Relaxed structures: GaAs

The amount of Fe in GaAs was varied, by putting it in place of one Ga atom in cells of 36, 16 and 8 atoms. In each cell the atoms and the lattice relaxed.

Fe substituting for Ga in GaAs (P63mc), 5.56% Fe, spin-polarized, relaxed in PBEsol (VASP):
{"group": "R3m", "cell": {"a": 11.925, "c": 19.716}, "sites": [["As", "3a", 0, 0, 0.0135], ["As", "3a", 0, 0, 0.3409], ["As", "3a", 0, 0, 0.6804], ["As", "9b", 0.212, 0.106, 0.1813], ["As", "9b", 0.222, 0.111, 0.8466], ["As", "9b", 0.2221, 0.4443, 0.1801], ["As", "18c", 0.0007, 0.3335, 0.0136], ["Fe", "3a", 0, 0, 0.2221], ["Ga", "3a", 0, 0, 0.5562], ["Ga", "3a", 0, 0, 0.8892], ["Ga", "9b", 0.2193, 0.1096, 0.3889], ["Ga", "9b", 0.222, 0.444, 0.3886], ["Ga", "9b", 0.2222, 0.4444, 0.7234], ["Ga", "18c", 0.0019, 0.3346, 0.8889]]}

Fe substituting for Ga in GaAs (P63mc), 12.5% Fe, spin-polarized, relaxed in PBEsol (VASP):
16
Lattice="-1.9829 -3.4264 -6.5753 1.9759 3.4305 -6.5753 7.9163 0.0007 0.0043" pbc="T T T"
As 5.93 -1.138 -10.791
As 1.975 -1.142 -10.69
Ga 1.974 1.146 -9.85
Ga 5.931 1.126 -9.844
As 3.959 -2.372 -7.385
As -0.007 -2.282 -7.408
As 1.895 1.192 -7.385
As 6.013 1.186 -7.385
Ga 1.985 -1.137 -6.575
Ga 5.925 -1.135 -6.564
Ga 3.956 2.278 -6.575
Fe 7.91 2.29 -6.563
As 1.98 -1.141 -4.115
As 5.931 -1.139 -4.115
Ga 1.961 1.154 -3.284
Ga 5.952 1.155 -3.269

Fe substituting for Ga in GaAs (P63mc), 25% Fe, spin-polarized, relaxed in PBEsol (VASP) (doubtful):
8
Lattice="3.9425 0 0 -1.9712 3.4143 0 0 0 13.0408" pbc="T T T"
Ga 0 2.276 0.019
As 0 2.276 2.473
Ga 1.971 1.138 3.336
As 1.971 1.138 5.801
Fe 0 2.276 6.487
As 0 2.276 8.817
Ga 1.971 1.138 9.744
As 1.971 1.138 12.2
